Relaxed structures from a DFT study of O on Te's site in ZnTe (F-43m)

They can include metastable forms and reference structures, such as a clean host or a free molecule. Learned potentials proposed many of the starting structures, and made any amorphous part.

A periodic cell (OTe63Zn64, charge -1, atomic moments summing to 0.5 μB), relaxed in r2SCAN+rVV10:
128
Lattice="-12.1628 0 12.1628 0 12.1628 12.1628 -12.1628 12.1628 0" pbc="T T T"
Zn -6.07 3.034 3.04
Zn -9.127 6.09 3.037
Zn -12.176 9.152 3.05
Zn -15.17 12.152 3.05
Te -10.627 10.725 4.472
Te -13.598 13.7 4.472
Te -4.551 4.555 4.56
Te -7.607 7.611 4.557
Zn -9.15 9.169 6.036
Zn -12.173 12.159 6.047
Zn -15.159 15.174 6.037
Zn -9.124 3.033 6.095
Zn -12.161 6.078 6.095
Zn -6.087 6.082 6.077
Zn -15.201 9.118 6.084
Zn -18.236 12.153 6.091
Te -7.603 4.554 7.613
Te -10.629 7.598 7.604
Te -4.561 7.602 7.602
Te -13.679 10.64 7.599
Te -7.61 10.646 7.593
Te -16.724 13.691 7.601
Te -10.643 13.681 7.584
Te -13.68 16.714 7.592
Zn -15.2 6.079 9.126
Zn -18.242 9.118 9.126
Zn -12.167 9.113 9.12
Zn -6.084 9.127 9.125
Zn -15.209 12.161 9.117
Zn -9.131 12.171 9.114
Zn -12.158 15.198 9.112
Zn -15.202 18.243 9.124
Zn -12.165 3.047 9.174
Zn -9.146 6.035 9.17
Zn -21.275 12.151 9.16
Zn -18.288 15.174 9.168
Te -7.605 7.589 10.649
Te -16.727 10.641 10.647
Te -10.64 10.632 10.642
Te -4.554 10.646 10.65
Te -13.683 13.678 10.642
Te -7.601 13.678 10.644
Te -16.734 16.714 10.647
Te -10.645 16.722 10.642
Te -13.679 19.769 10.647
Te -10.604 4.461 10.741
Te -13.674 7.585 10.653
Te -19.853 13.701 10.729
Zn -15.153 3.047 12.162
Zn -12.163 6.031 12.163
Zn -18.232 6.078 12.166
Zn -15.206 9.112 12.16
Zn -9.127 9.11 12.172
Zn -21.277 9.152 12.151
Zn -18.277 12.16 12.154
Zn -12.167 12.153 12.159
Zn -6.068 12.174 12.175
Zn -15.213 15.197 12.168
Zn -9.122 15.205 12.161
Zn -18.295 18.191 12.187
Zn -12.155 18.258 12.171
Zn -15.162 21.326 12.187
Zn -23.998 12.456 12.493
Zn -21.621 14.83 12.492
Te -19.866 16.618 13.641
Te -13.585 4.461 13.722
Te -16.722 7.598 13.698
Te -10.64 7.579 13.685
Te -13.683 10.632 13.686
Te -7.6 10.638 13.683
Te -19.853 10.725 13.699
O -22.812 13.627 13.679
Te -16.74 13.681 13.684
Te -10.645 13.675 13.682
Te -4.54 13.683 13.688
Te -13.683 16.722 13.681
Te -7.599 16.719 13.687
Te -16.729 19.756 13.671
Te -10.64 19.778 13.687
Te -13.6 22.883 13.663
Zn -21.62 12.462 14.867
Zn -23.999 14.83 14.867
Zn -15.156 6.035 15.181
Zn -12.154 9.109 15.199
Zn -18.291 9.169 15.177
Zn -15.21 12.17 15.196
Zn -9.119 12.16 15.207
Zn -18.296 15.208 15.202
Zn -12.166 15.205 15.205
Zn -21.286 18.184 15.203
Zn -15.212 18.243 15.204
Zn -18.247 21.273 15.204
Te -19.863 13.645 16.625
Te -22.849 16.619 16.624
Te -13.677 7.59 16.722
Te -16.733 10.646 16.717
Te -10.643 10.638 16.726
Te -13.681 13.677 16.726
Te -7.596 13.676 16.731
Te -16.735 16.708 16.716
Te -10.639 16.718 16.728
Te -19.777 19.743 16.713
Te -13.678 19.756 16.725
Te -16.718 22.796 16.72
Zn -15.202 9.128 18.242
Zn -18.297 12.183 18.193
Zn -21.287 15.209 18.192
Zn -15.208 15.203 18.246
Zn -24.303 18.191 18.195
Zn -18.25 18.237 18.239
Zn -21.284 21.273 18.243
Zn -12.151 12.172 18.259
Te -13.677 10.645 19.774
Te -16.728 13.668 19.761
Te -10.639 13.681 19.788
Te -19.773 16.708 19.754
Te -13.678 16.708 19.777
Te -22.818 19.756 19.761
Te -16.724 19.755 19.765
Te -19.769 22.796 19.772
Zn -15.159 12.186 21.331
Zn -18.243 15.203 21.281
Zn -21.285 18.244 21.276
Zn -24.302 21.325 21.327
Te -16.712 16.708 22.811
Te -19.764 19.756 22.811
Te -13.589 13.645 22.901
Te -22.827 22.883 22.891

A periodic cell (OTe26Zn27), relaxed in r2SCAN+rVV10:
54
Lattice="9.1221 0 -9.1221 0 9.1221 -9.1221 9.1221 9.1221 0" pbc="T T T"
Zn 9.427 9.426 -17.94
Zn 11.868 11.864 -17.949
Te 13.609 13.604 -16.754
O 10.643 10.63 -16.726
Te 16.801 16.795 -16.736
Zn 11.864 9.424 -15.505
Zn 9.403 11.883 -15.483
Zn 9.115 6.097 -15.195
Zn 6.099 9.12 -15.198
Zn 15.182 12.177 -15.2
Zn 12.173 15.182 -15.2
Te 10.654 7.673 -13.761
Te 13.607 10.623 -13.763
Te 7.67 10.657 -13.754
Te 10.618 13.611 -13.754
Te 16.726 13.674 -13.686
Te 13.682 16.719 -13.688
Zn 6.085 6.085 -12.166
Zn 12.163 6.095 -12.165
Zn 9.117 9.12 -12.18
Zn 15.207 9.131 -12.161
Zn 12.171 12.177 -12.186
Zn 9.12 3.055 -12.139
Zn 3.054 9.121 -12.145
Te 10.644 10.64 -10.656
Te 10.67 4.485 -10.57
Te 7.604 7.596 -10.643
Te 13.675 7.612 -10.636
Te 16.801 10.625 -10.565
Te 4.492 10.661 -10.572
Te 7.611 13.678 -10.636
Te 13.684 13.677 -10.643
Te 10.634 16.796 -10.566
Zn 6.104 3.054 -9.128
Zn 3.052 6.098 -9.13
Zn 9.121 6.062 -9.13
Zn 15.209 6.096 -9.122
Zn 6.069 9.122 -9.132
Zn 12.152 9.142 -9.106
Zn 9.136 12.157 -9.112
Te 7.673 4.488 -7.581
Te 10.644 7.586 -7.602
Te 4.486 7.676 -7.594
Te 7.592 10.64 -7.603
Te 13.696 10.643 -7.602
Te 10.645 13.69 -7.602
Zn 6.08 6.099 -6.085
Zn 9.142 9.144 -6.094
Zn 12.155 12.159 -6.09
Te 4.555 4.558 -4.571
Te 7.61 7.614 -4.571
Te 10.646 10.643 -4.548
Zn 6.083 3.049 -3.04
Zn 9.124 6.101 -3.035

A periodic cell (OTe26Zn27, charge -2), relaxed in r2SCAN+rVV10:
54
Lattice="9.1221 0 -9.1221 0 9.1221 -9.1221 9.1221 9.1221 0" pbc="T T T"
Zn 15.18 15.215 -18.205
Zn 9.269 9.417 -17.886
Zn 11.87 11.515 -17.7
Te 13.608 13.6 -16.797
Te 16.736 16.762 -16.709
O 10.27 10.591 -16.648
Zn 11.859 9.604 -15.72
Zn 9.242 11.842 -15.49
Zn 6.066 9.115 -15.165
Zn 15.158 12.216 -15.187
Zn 12.171 15.13 -15.213
Zn 9.135 6.147 -15.146
Te 10.72 7.722 -13.784
Te 10.551 13.61 -13.774
Te 13.619 10.626 -13.749
Te 7.618 10.659 -13.712
Te 16.752 13.676 -13.663
Te 13.645 16.699 -13.672
Zn 6.094 6.09 -12.16
Zn 12.075 6.093 -12.155
Zn 9.139 9.106 -12.214
Zn 15.184 9.187 -12.159
Zn 6.073 12.148 -12.16
Zn 12.153 12.196 -12.23
Zn 9.164 3.109 -12.058
Zn 3.073 9.149 -12.093
Zn 9.166 15.248 -12.147
Te 13.668 7.609 -10.651
Te 10.635 10.656 -10.659
Te 13.652 13.696 -10.651
Te 7.65 7.578 -10.644
Te 16.759 10.642 -10.58
Te 4.541 10.696 -10.57
Te 7.599 13.709 -10.646
Te 10.785 4.435 -10.487
Te 10.598 16.835 -10.542
Zn 6.09 9.119 -9.161
Zn 6.092 3.087 -9.128
Zn 9.173 6.012 -9.146
Zn 3.057 6.16 -9.116
Zn 12.153 9.14 -9.119
Zn 9.122 12.19 -9.116
Te 7.643 4.531 -7.572
Te 10.643 7.593 -7.592
Te 4.534 7.694 -7.583
Te 7.595 10.659 -7.596
Te 13.679 10.655 -7.593
Te 10.642 13.719 -7.592
Zn 3.037 3.069 -6.064
Zn 6.066 6.119 -6.117
Zn 9.135 9.156 -6.072
Te 4.558 4.593 -4.55
Te 7.596 7.625 -4.553
Te 10.649 10.66 -4.521

A periodic cell (OTe26Zn27, charge -2), relaxed in r2SCAN+rVV10:
54
Lattice="9.1221 0 -9.1221 0 9.1221 -9.1221 9.1221 9.1221 0" pbc="T T T"
Zn 11.923 12.169 -17.878
Te 13.721 13.656 -16.659
Te 16.656 16.604 -16.715
Zn 11.031 9.435 -16.35
O 10.955 11.4 -16.432
Zn 9.508 12.167 -15.464
Zn 6.146 9.124 -15.197
Zn 12.227 15.219 -15.155
Zn 9.119 6.083 -15.131
Zn 15.177 12.095 -15.08
Te 10.67 7.715 -13.819
Te 13.62 10.491 -13.768
Te 7.715 10.709 -13.8
Te 10.725 13.654 -13.662
Te 16.763 13.619 -13.624
Te 13.743 16.749 -13.638
Zn 12.106 6.169 -12.229
Zn 9.138 9.117 -12.238
Zn 15.237 9.241 -12.151
Zn 12.306 12.093 -12.21
Zn 9.146 3 -12.052
Zn 6.129 6.056 -12.13
Zn 3.064 9.124 -12.112
Te 13.694 7.607 -10.668
Te 10.66 10.64 -10.671
Te 7.587 13.642 -10.676
Te 10.671 16.603 -10.725
Te 10.686 4.561 -10.596
Te 7.612 7.645 -10.645
Te 13.759 13.616 -10.619
Te 16.883 10.503 -10.5
Te 4.463 10.708 -10.543
Zn 6.209 2.998 -9.114
Zn 3.135 6.082 -9.14
Zn 9.123 6.104 -9.138
Zn 6.023 9.119 -9.115
Zn 12.18 9.135 -9.13
Zn 9.137 12.158 -9.125
Zn 0.261 8.917 -8.878
Te 7.666 4.559 -7.574
Te 10.677 7.595 -7.584
Te 4.442 7.718 -7.586
Te 7.595 10.64 -7.6
Te 13.716 10.64 -7.598
Te 10.647 13.7 -7.615
Zn 6.033 6.169 -6.153
Zn 3.043 3.059 -6.093
Zn 9.132 9.133 -6.079
Te 4.56 4.587 -4.579
Te 7.596 7.605 -4.564
Te 10.662 10.639 -4.543
Zn 6.06 2.988 -3.079
Zn 9.119 6.029 -3.106
Zn 6.032 6.029 -0.025

A periodic cell (OTe26Zn27), relaxed in r2SCAN+rVV10:
54
Lattice="9.1221 0 -9.1221 0 9.1221 -9.1221 9.1221 9.1221 0" pbc="T T T"
Zn 11.919 11.919 -17.801
Te 13.647 13.642 -16.686
Te 16.686 16.67 -16.708
O 10.938 10.931 -16.424
Zn 11.928 9.56 -15.439
Zn 9.564 11.924 -15.444
Zn 15.244 12.219 -15.159
Zn 12.213 15.246 -15.157
Te 10.687 7.712 -13.753
Te 7.717 10.69 -13.761
Te 13.648 10.69 -13.72
Te 10.682 13.645 -13.717
Te 16.776 13.722 -13.644
Te 13.728 16.774 -13.646
Zn 12.138 6.084 -12.168
Zn 9.123 9.131 -12.175
Zn 6.076 12.133 -12.169
Zn 9.186 3.082 -12.136
Zn 6.118 6.123 -12.127
Zn 12.21 12.217 -12.12
Te 16.683 10.67 -10.69
Te 7.597 13.66 -10.651
Te 10.662 16.679 -10.68
Te 7.633 7.619 -10.603
Te 13.665 7.597 -10.647
Te 10.659 10.655 -10.646
Te 13.726 13.72 -10.584
Te 10.697 4.478 -10.522
Te 4.484 10.679 -10.522
Zn 6.112 3.074 -9.057
Zn 3.067 6.11 -9.058
Zn 9.133 6.055 -9.106
Zn 6.067 9.133 -9.112
Zn 12.155 9.137 -9.111
Zn 9.131 12.16 -9.115
Te 10.663 7.594 -7.584
Te 4.484 7.711 -7.557
Te 13.69 10.64 -7.596
Te 7.6 10.658 -7.583
Te 10.646 13.679 -7.595
Te 7.717 4.472 -7.539
Zn 6.116 0.062 -6.056
Zn 3.045 3.043 -6.077
Zn 0.064 6.112 -6.052
Zn 6.085 6.091 -6.106
Zn 9.142 9.142 -6.096
Te 4.564 4.558 -4.564
Te 7.606 7.605 -4.576
Te 10.648 10.643 -4.551
Zn 9.109 6.024 -3.104
Zn 6.017 9.114 -3.105
Zn 3.073 0.061 -3.014
Zn 8.819 8.827 -0.306
Zn 6.016 6.019 -0.018

A periodic cell (OTe26Zn27), relaxed in HSE06:
54
Lattice="9.1221 0 -9.1221 0 9.1221 -9.1221 9.1221 9.1221 0" pbc="T T T"
Zn 15.203 15.215 -18.218
Zn 9.564 9.348 -18.015
Zn 11.92 11.713 -18.003
O 10.935 10.332 -17.021
Te 13.595 13.551 -16.792
Te 16.841 16.796 -16.769
Zn 11.926 9.355 -15.642
Zn 12.203 15.174 -15.264
Zn 9.123 6.094 -15.206
Zn 15.173 12.16 -15.214
Te 10.681 7.675 -13.805
Te 13.6 10.577 -13.809
Te 16.751 13.638 -13.714
Te 13.723 16.681 -13.733
Te 7.546 10.623 -13.632
Te 10.682 13.734 -13.622
Zn 12.134 6.095 -12.162
Zn 9.176 9.098 -12.194
Zn 15.206 9.146 -12.165
Zn 12.202 12.102 -12.191
Zn 15.241 15.17 -12.2
Zn 12.213 18.206 -12.202
Zn 9.132 3.039 -12.134
Te 7.649 7.558 -10.684
Te 10.649 10.63 -10.651
Te 13.72 13.632 -10.68
Te 10.704 4.433 -10.559
Te 13.686 7.595 -10.649
Te 4.532 10.604 -10.614
Te 16.844 10.578 -10.564
Te 7.6 13.686 -10.622
Te 10.695 16.745 -10.617
Zn 9.182 6.051 -9.16
Zn 6.123 9.087 -9.169
Zn 15.231 12.1 -9.158
Zn 12.207 15.163 -9.164
Zn 12.167 9.115 -9.127
Zn 9.134 12.156 -9.115
Te 4.529 7.63 -7.655
Te 7.537 4.61 -7.641
Te 10.649 7.585 -7.61
Te 7.6 10.624 -7.618
Te 13.686 10.63 -7.611
Te 10.658 13.68 -7.617
Zn 6.018 6.153 -6.071
Zn 9.141 9.139 -6.094
Zn 15.233 9.098 -6.138
Zn 12.158 12.156 -6.09
Zn 8.787 3.393 -5.747
Te 4.538 4.568 -4.561
Te 7.602 7.617 -4.566
Te 10.661 10.625 -4.557
Zn 6.018 3.07 -2.979
Zn 9.106 6.149 -2.982

A periodic cell (OTe26Zn27, charge -1, net moment 1 μB), relaxed in HSE06:
54
Lattice="9.1221 0 -9.1221 0 9.1221 -9.1221 9.1221 9.1221 0" pbc="T T T"
Zn 15.205 15.219 -18.225
Zn 9.442 9.423 -17.922
Zn 11.833 11.797 -17.922
Te 13.599 13.602 -16.781
O 10.635 10.59 -16.731
Te 16.791 16.794 -16.741
Zn 11.833 9.425 -15.537
Zn 9.443 11.797 -15.537
Zn 9.11 6.115 -15.185
Zn 6.109 9.125 -15.184
Zn 15.159 12.188 -15.203
Zn 12.167 15.156 -15.201
Te 10.661 7.678 -13.751
Te 13.605 10.612 -13.765
Te 7.671 10.677 -13.751
Te 10.586 13.603 -13.769
Te 16.725 13.67 -13.683
Te 13.675 16.715 -13.693
Zn 6.084 6.089 -12.164
Zn 12.141 6.099 -12.163
Zn 9.108 9.127 -12.187
Zn 15.204 9.159 -12.163
Zn 6.082 12.152 -12.164
Zn 12.167 12.19 -12.212
Zn 9.145 15.22 -12.164
Zn 9.126 3.07 -12.113
Zn 3.064 9.125 -12.133
Te 10.645 10.649 -10.658
Te 10.697 4.489 -10.557
Te 7.609 7.594 -10.637
Te 13.682 7.613 -10.643
Te 16.799 10.617 -10.567
Te 4.497 10.677 -10.573
Te 7.603 13.69 -10.645
Te 13.686 13.672 -10.644
Te 10.627 16.793 -10.576
Zn 6.13 3.071 -9.12
Zn 9.123 6.045 -9.123
Zn 3.061 6.115 -9.136
Zn 6.061 9.127 -9.138
Zn 12.16 9.145 -9.111
Zn 9.131 12.172 -9.117
Te 10.646 7.591 -7.601
Te 4.496 7.679 -7.585
Te 7.591 10.648 -7.602
Te 13.701 10.651 -7.598
Te 10.646 13.701 -7.6
Te 7.689 4.488 -7.55
Zn 3.042 3.051 -6.08
Zn 6.083 6.1 -6.105
Zn 9.137 9.146 -6.086
Te 4.565 4.573 -4.56
Te 7.604 7.614 -4.564
Te 10.648 10.65 -4.542

A periodic cell (OTe26Zn27, charge -2), relaxed in HSE06:
54
Lattice="9.1221 0 -9.1221 0 9.1221 -9.1221 9.1221 9.1221 0" pbc="T T T"
Zn 15.162 15.174 -18.137
Zn 10.388 10.322 -17.803
Te 13.511 13.513 -16.869
Te 16.744 16.762 -16.835
O 10.32 10.304 -15.882
Zn 15.077 12.146 -15.251
Zn 12.132 15.087 -15.258
Zn 18.091 15.22 -15.255
Zn 15.202 18.113 -15.257
Zn 11.799 9.341 -15.158
Zn 9.349 11.802 -15.179
Te 10.548 7.547 -13.691
Te 7.562 10.551 -13.699
Te 13.631 10.598 -13.663
Te 10.607 13.626 -13.671
Te 16.641 13.618 -13.721
Te 13.63 16.631 -13.73
Zn 15.162 15.161 -12.172
Zn 12.154 18.175 -12.17
Zn 9.06 9.064 -12.135
Zn 15.269 9.193 -12.072
Zn 18.149 12.136 -12.134
Zn 12.176 12.178 -12.133
Zn 9.193 15.286 -12.086
Te 10.62 4.634 -10.778
Te 4.647 10.641 -10.803
Te 7.541 7.54 -10.598
Te 13.694 7.592 -10.636
Te 10.61 10.612 -10.645
Te 7.596 13.712 -10.646
Te 13.685 13.664 -10.572
Te 16.863 10.563 -10.496
Te 10.607 16.864 -10.531
Zn 6.171 3.01 -9.13
Zn 9.11 6.011 -9.116
Zn 3.018 6.161 -9.143
Zn 6.003 9.132 -9.13
Zn 12.163 9.119 -9.119
Zn 9.106 12.178 -9.129
Te 10.621 7.574 -7.61
Te 7.571 10.632 -7.616
Te 13.687 10.628 -7.596
Te 10.616 13.705 -7.607
Te 7.716 4.439 -7.514
Te 4.44 7.721 -7.535
Zn 6.106 6.129 -6.145
Zn 9.119 9.137 -6.077
Zn 12.148 12.176 -6.104
Te 4.579 4.59 -4.615
Te 10.639 10.649 -4.559
Te 7.607 7.611 -4.543
Zn 6.16 3.079 -3.126
Zn 3.057 6.151 -3.103
Zn 2.837 2.831 -0.26

A periodic cell (OTe26Zn27, charge +2), relaxed in HSE06:
54
Lattice="9.1221 0 -9.1221 0 9.1221 -9.1221 9.1221 9.1221 0" pbc="T T T"
Te 16.748 16.731 -16.714
Te 12.693 12.673 -16.384
O 11.325 11.314 -15.829
Zn 12.097 9.528 -15.153
Zn 9.538 12.087 -15.158
Te 10.615 7.749 -13.819
Te 7.747 10.627 -13.819
Te 16.594 13.687 -13.821
Te 13.684 16.605 -13.817
Te 13.692 10.634 -13.405
Te 10.641 13.686 -13.406
Zn 15.181 15.197 -12.174
Zn 9.108 9.123 -12.142
Zn 12.21 12.207 -11.902
Te 10.522 4.654 -10.925
Te 4.671 10.547 -10.919
Te 7.582 7.579 -10.668
Te 16.735 10.73 -10.663
Te 13.576 7.566 -10.65
Te 10.611 10.608 -10.578
Te 7.572 13.582 -10.637
Te 10.735 16.736 -10.647
Te 13.761 13.756 -10.497
Zn 9.096 6.062 -9.154
Zn 6.063 9.11 -9.16
Zn 12.144 9.131 -9.056
Zn 9.13 12.146 -9.051
Zn 6.169 3.108 -9.012
Zn 3.104 6.163 -9.007
Te 10.633 7.53 -7.621
Te 7.537 10.625 -7.615
Te 13.714 10.645 -7.626
Te 10.655 13.701 -7.619
Te 7.802 4.489 -7.506
Te 4.503 7.796 -7.519
Zn 6.137 6.139 -6.155
Zn 6.062 0.033 -6.088
Zn 0.036 6.053 -6.084
Zn 9.092 9.087 -6.134
Zn 12.176 12.163 -6.139
Zn 11.97 5.971 -6.009
Zn 5.967 11.972 -6.01
Te 4.585 4.591 -4.687
Te 10.629 10.62 -4.674
Te 7.609 7.603 -4.537
Zn 6.165 3.063 -3.279
Zn 3.039 6.167 -3.273
Zn 9.048 12.143 -3.261
Zn 12.149 9.063 -3.242
Zn 9.057 6.136 -2.937
Zn 6.129 9.052 -2.946
Zn 3.14 3.15 -0.715
Zn 6.346 6.355 -0.322
Zn 8.885 8.891 -0.328

A periodic cell (OTe26Zn27, charge -4), relaxed in HSE06:
54
Lattice="9.1221 0 -9.1221 0 9.1221 -9.1221 9.1221 9.1221 0" pbc="T T T"
Zn 15.189 15.258 -18.109
Te 13.62 13.555 -16.853
Te 16.801 16.79 -16.789
O 9.75 10.34 -15.894
Zn 11.721 10.28 -15.88
Zn 12.166 15.042 -15.258
Zn 9.056 6.162 -15.162
Zn 15.099 12.132 -15.202
Zn 15.231 18.123 -15.222
Zn 9.044 11.907 -15.145
Te 13.551 10.491 -13.86
Te 10.682 7.723 -13.832
Te 10.588 13.578 -13.712
Te 16.746 13.571 -13.701
Te 13.659 16.594 -13.712
Te 7.446 10.565 -13.551
Zn 12.224 12.077 -12.254
Zn 11.99 6.19 -12.201
Zn 9.131 9.022 -12.21
Zn 15.223 15.103 -12.183
Zn 15.142 9.392 -12.051
Zn 9.214 15.272 -12.14
Zn 12.171 18.135 -12.139
Zn 9.163 3.047 -12.047
Te 13.684 7.562 -10.66
Te 4.662 10.541 -10.711
Te 10.635 10.6 -10.66
Te 10.819 4.473 -10.603
Te 7.643 7.471 -10.635
Te 13.693 13.586 -10.644
Te 7.608 13.738 -10.62
Te 16.953 10.535 -10.49
Te 10.616 16.798 -10.543
Zn 9.218 5.929 -9.16
Zn 3.105 6.135 -9.162
Zn 15.312 12.086 -9.169
Zn 6.101 9.002 -9.122
Zn 12.183 9.073 -9.134
Zn 9.135 12.176 -9.126
Zn 3.023 11.44 -8.875
Zn 9.912 1.358 -8.735
Te 7.657 4.48 -7.564
Te 10.639 7.545 -7.588
Te 4.505 7.666 -7.556
Te 7.605 10.612 -7.615
Te 13.697 10.609 -7.596
Te 10.645 13.71 -7.598
Zn 3.061 3.062 -6.081
Zn 6.102 6.146 -6.149
Zn 9.111 9.101 -6.041
Te 4.545 4.637 -4.565
Te 7.573 7.626 -4.502
Te 10.68 10.617 -4.547
Zn 6.043 3.126 -3.006

A periodic cell (OTe26Zn27, charge -3, net moment 1 μB), relaxed in HSE06:
54
Lattice="9.1221 0 -9.1221 0 9.1221 -9.1221 9.1221 9.1221 0" pbc="T T T"
Zn 15.2 15.243 -18.103
Zn 9.975 10.232 -17.965
Te 13.602 13.55 -16.833
Te 16.8 16.781 -16.777
Zn 11.875 10.163 -16.009
O 9.916 10.326 -16.006
Zn 9.118 11.835 -15.202
Zn 15.114 12.152 -15.182
Zn 12.145 15.05 -15.237
Zn 15.229 18.115 -15.209
Zn 9.064 6.178 -15.134
Te 10.707 7.681 -13.768
Te 13.555 10.542 -13.8
Te 10.557 13.585 -13.709
Te 16.726 13.608 -13.683
Te 13.652 16.598 -13.707
Te 7.509 10.548 -13.585
Zn 12.029 6.138 -12.164
Zn 9.145 9.006 -12.179
Zn 12.176 12.12 -12.215
Zn 15.201 15.126 -12.151
Zn 12.182 18.158 -12.155
Zn 9.119 3.044 -12.068
Zn 15.175 9.229 -12.112
Zn 9.194 15.276 -12.114
Te 4.683 10.574 -10.755
Te 10.767 4.445 -10.566
Te 7.632 7.483 -10.61
Te 13.679 7.571 -10.634
Te 10.623 10.607 -10.642
Te 13.663 13.619 -10.616
Te 7.613 13.736 -10.616
Te 16.86 10.562 -10.51
Te 10.612 16.839 -10.537
Zn 6.143 3.002 -9.128
Zn 9.175 5.939 -9.11
Zn 3.062 6.151 -9.135
Zn 6.09 9.042 -9.134
Zn 12.174 9.105 -9.112
Zn 9.139 12.189 -9.109
Zn 2.968 11.572 -9.015
Te 10.638 7.551 -7.587
Te 4.468 7.719 -7.564
Te 7.593 10.632 -7.609
Te 13.695 10.612 -7.567
Te 10.634 13.728 -7.577
Te 7.639 4.475 -7.521
Zn 3.048 3.069 -6.077
Zn 6.052 6.159 -6.138
Zn 9.123 9.132 -6.064
Te 4.55 4.623 -4.56
Te 7.588 7.62 -4.531
Te 10.664 10.634 -4.537
Zn 6.11 3.117 -3.055

A periodic cell (OTe26Zn27), relaxed in DD-RSH-CAM:
54
Lattice="9.1221 0 -9.1221 0 9.1221 -9.1221 9.1221 9.1221 0" pbc="T T T"
Zn 15.201 15.215 -18.207
Zn 9.558 9.371 -17.992
Zn 11.9 11.717 -17.983
O 10.91 10.358 -16.998
Te 13.589 13.545 -16.812
Te 16.85 16.805 -16.792
Zn 11.904 9.377 -15.641
Zn 12.207 15.166 -15.273
Zn 15.241 18.214 -15.269
Zn 9.121 6.105 -15.204
Zn 15.163 12.159 -15.214
Te 10.707 7.684 -13.814
Te 13.593 10.554 -13.818
Te 16.751 13.634 -13.716
Te 13.726 16.678 -13.74
Te 7.557 10.618 -13.642
Te 10.684 13.725 -13.632
Zn 12.122 6.095 -12.16
Zn 9.185 9.092 -12.201
Zn 15.204 9.158 -12.163
Zn 12.207 12.091 -12.199
Zn 15.242 15.169 -12.201
Zn 12.214 18.203 -12.2
Zn 9.13 3.04 -12.125
Te 7.655 7.558 -10.686
Te 10.647 10.634 -10.653
Te 13.724 13.624 -10.685
Te 10.724 4.425 -10.551
Te 13.687 7.595 -10.649
Te 4.518 10.614 -10.6
Te 16.854 10.557 -10.556
Te 7.599 13.689 -10.624
Te 10.681 16.764 -10.6
Zn 9.19 6.046 -9.165
Zn 6.121 9.084 -9.17
Zn 15.239 12.091 -9.164
Zn 12.209 15.166 -9.167
Zn 12.164 9.116 -9.126
Zn 9.131 12.158 -9.113
Te 7.549 4.601 -7.644
Te 4.515 7.645 -7.641
Te 10.646 7.582 -7.607
Te 7.593 10.626 -7.617
Te 13.689 10.632 -7.608
Te 10.654 13.688 -7.615
Zn 6.015 6.156 -6.077
Zn 9.137 9.139 -6.093
Zn 12.154 12.158 -6.087
Zn 8.827 3.353 -5.785
Te 4.54 4.57 -4.559
Te 7.602 7.616 -4.563
Te 10.657 10.625 -4.55
Zn 6.014 3.063 -2.975
Zn 9.115 6.154 -2.976

A periodic cell (OTe26Zn27, charge -1, net moment 1 μB), relaxed in DD-RSH-CAM:
54
Lattice="9.1221 0 -9.1221 0 9.1221 -9.1221 9.1221 9.1221 0" pbc="T T T"
Zn 15.205 15.218 -18.218
Zn 9.45 9.432 -17.915
Zn 11.826 11.792 -17.912
Te 13.596 13.598 -16.797
Te 16.797 16.802 -16.762
O 10.636 10.591 -16.731
Zn 11.827 9.435 -15.543
Zn 9.453 11.792 -15.544
Zn 9.11 6.124 -15.187
Zn 6.117 9.124 -15.185
Zn 15.15 12.185 -15.204
Zn 12.166 15.148 -15.203
Te 10.684 7.682 -13.758
Te 13.601 10.592 -13.769
Te 7.675 10.696 -13.757
Te 10.572 13.6 -13.773
Te 16.724 13.67 -13.685
Te 13.674 16.713 -13.694
Zn 6.084 6.088 -12.163
Zn 12.136 6.099 -12.162
Zn 9.11 9.127 -12.197
Zn 15.205 9.165 -12.163
Zn 6.083 12.147 -12.163
Zn 12.165 12.186 -12.221
Zn 9.151 15.219 -12.163
Zn 9.124 3.068 -12.107
Zn 3.063 9.124 -12.126
Te 10.644 10.649 -10.661
Te 10.713 4.482 -10.555
Te 7.613 7.596 -10.634
Te 13.684 7.614 -10.642
Te 16.806 10.597 -10.561
Te 4.491 10.697 -10.569
Te 7.604 13.692 -10.643
Te 13.682 13.67 -10.645
Te 10.605 16.802 -10.57
Zn 6.137 3.068 -9.121
Zn 9.124 6.035 -9.122
Zn 3.06 6.124 -9.136
Zn 6.052 9.127 -9.136
Zn 12.158 9.145 -9.112
Zn 9.131 12.172 -9.117
Te 10.646 7.589 -7.601
Te 4.489 7.683 -7.562
Te 7.588 10.649 -7.603
Te 13.705 10.65 -7.6
Te 10.645 13.707 -7.601
Te 7.691 4.481 -7.533
Zn 3.041 3.05 -6.082
Zn 6.084 6.099 -6.11
Zn 9.136 9.145 -6.087
Te 4.563 4.574 -4.561
Te 7.605 7.614 -4.562
Te 10.647 10.65 -4.538
